Computed properties of Mg4CdGeS4Te2 (Cm)

Mg4CdGeS4Te2 was built from Pb2SnS2Te (P3m1; itself made from PbS by substitution) by replacing Pb by Mg, then replacing Sn by Cd, then replacing 50% of the Cd by Ge in an ordered pattern.

Structure relaxed by r2SCAN in the program VASP. Also run on that structure: the hybrid HSE06 (VASP). Relaxed separately: PBEsol (VASP).

Computing times, on virtual CPUs of a shared Intel Xeon server
Method | k-points | One run
r2SCAN (VASP) | 8×8×8 | not given
r2SCAN (GPAW) | 8×8×8 | 44 min on 8 CPUs
PBEsol (VASP) | 8×8×8 | not given
HSE06 (VASP) | 5×5×5 | not given
One run is the wall time to compute the 12-atom cell from scratch, at fixed geometry with those k-points, plus any analysis of its bands, orbitals and charges, which differs between methods.

Spin-orbit coupling is left out of the properties listed below, though the crystal holds Te. The formation energy's elemental references include the S8 molecule.

data_Mg4CdGeS4Te2
_symmetry_space_group_name_H-M 'Cm'
_symmetry_Int_Tables_number 8
_cell_length_a 20.584
_cell_length_b 3.894
_cell_length_c 6.746
_cell_angle_alpha 90
_cell_angle_beta 108.84
_cell_angle_gamma 90
loop_
_atom_site_label
_atom_site_fract_x
_atom_site_fract_y
_atom_site_fract_z
S1 0.4165 0 0.7487
S2 0.9197 0 0.2534
S3 0.567 0 0.2242
S4 0.0668 0 0.7381
Ge1 0.1674 0 0.4957
Cd1 0.6495 0 0.9888
Te1 0.2526 0 0.2519
Te2 0.7483 0 0.7559
Mg1 0.0018 0 0.0032
Mg2 0.5047 0 0.5007
Mg3 0.8501 0 0.5161
Mg4 0.3556 0 0.0234

Property | Method and value
Band gap (eV) | r2SCAN gives 0.60, HSE06 gives 0.87, PBEsol gives 0.11
Formation energy (eV/atom) | r2SCAN gives −1.028, PBEsol gives −0.905
Volume per atom (Å³) | r2SCAN gives 21.32, PBEsol gives 20.73
Harmonic-mean electron mass (m_e) | r2SCAN gives 0.335

In r2SCAN the gap is indirect; the valence edge is mainly Te p; the conduction edge is mainly Cd s and Mg s.

At 0 K, the machine-learned potential PET-MAD-S 1.6 finds no imaginary vibration in a supercell of 48 atoms. Its r2SCAN energy of mixing from Mg2CdS2Te and Mg2GeS2Te in the P3m1 structure is −8 meV/atom.